Relaxed structures: ZrMo2N3

Biaxial strain was applied to ZrMo2N3 in the (11-20) plane. Positive strain is tensile. Indices refer to the conventional cell of the ordered crystal (P6322). On the hexagonal axes of the simpler crystal in which Zr and Mo aren't told apart, (11-20) is of the type {10-10}. The atoms and the rest of the lattice relaxed, so that the only stress is the imposed one.

ZrMo2N3 (P6322), -2.4% biaxial strain in the (11-20) plane, relaxed in LDA (VASP):
{"group": "C222_1", "cell": {"a": 5.139, "b": 8.475, "c": 5.567}, "sites": [["Mo", "4b", 0, 0.17, 0.25], ["Mo", "4b", 0, 0.4958, 0.25], ["N", "4a", 0.1827, 0, 0.5], ["N", "8c", 0.1698, 0.3373, 0.5008], ["Zr", "4b", 0, 0.1653, 0.75]]}

ZrMo2N3 (P6322), -1.2% biaxial strain in the (11-20) plane, relaxed in LDA (VASP):
{"group": "C222_1", "cell": {"a": 5.074, "b": 8.579, "c": 5.636}, "sites": [["Mo", "4b", 0, 0.1688, 0.25], ["Mo", "4b", 0, 0.4974, 0.25], ["N", "4a", 0.1785, 0, 0.5], ["N", "8c", 0.1662, 0.3373, 0.5005], ["Zr", "4b", 0, 0.1659, 0.75]]}

ZrMo2N3 (P6322), +1.2% biaxial strain in the (11-20) plane, relaxed in LDA (VASP):
{"group": "C222_1", "cell": {"a": 4.957, "b": 8.788, "c": 5.773}, "sites": [["Mo", "4b", 0, 0.0037, 0.75], ["Mo", "4b", 0, 0.3363, 0.25], ["N", "4a", 0.171, 0.5, 0], ["N", "8c", 0.1598, 0.1627, 0.0005], ["Zr", "4b", 0, 0.3325, 0.75]]}

ZrMo2N3 (P6322), +2.4% biaxial strain in the (11-20) plane, relaxed in LDA (VASP):
{"group": "C222_1", "cell": {"a": 4.906, "b": 8.892, "c": 5.841}, "sites": [["Mo", "4b", 0, 0.0087, 0.75], ["Mo", "4b", 0, 0.3401, 0.25], ["N", "4a", 0.1681, 0.5, 0], ["N", "8c", 0.1578, 0.1625, 0.0012], ["Zr", "4b", 0, 0.3315, 0.75]]}

ZrMo2N3 (P6322), +2.4% biaxial strain in the (11-20) plane, other dimensions held, relaxed in LDA (VASP):
{"group": "C222_1", "cell": {"a": 5.013, "b": 8.892, "c": 5.841}, "sites": [["Mo", "4b", 0, 0.0066, 0.75], ["Mo", "4b", 0, 0.3384, 0.25], ["N", "4a", 0.1709, 0.5, 0], ["N", "8c", 0.1604, 0.1625, 0.0006], ["Zr", "4b", 0, 0.332, 0.75]]}
